Relaxed structures: HfTi3Si4

In HfTi3Si4, every Ti atom was replaced by V, Zr, Nb or Ta. Each began in the structure of HfTi3Si4, and the atoms and the lattice relaxed within its symmetry.

HfZr3Si4 (Pm), held on the lattice of HfTi3Si4, relaxed in PBEsol (GPAW):
{"group": "Pm", "cell": {"a": 5.041, "b": 3.658, "c": 6.575, "beta": 90.54}, "sites": [["Hf", "1b", 0.1267, 0.5, 0.1749], ["Si", "1a", 0.1377, 0, 0.457], ["Si", "1a", 0.3611, 0, 0.9579], ["Si", "1b", 0.6386, 0.5, 0.0432], ["Si", "1b", 0.8625, 0.5, 0.5419], ["Zr", "1a", 0.6252, 0, 0.3249], ["Zr", "1a", 0.8734, 0, 0.8253], ["Zr", "1b", 0.3747, 0.5, 0.6749]]}
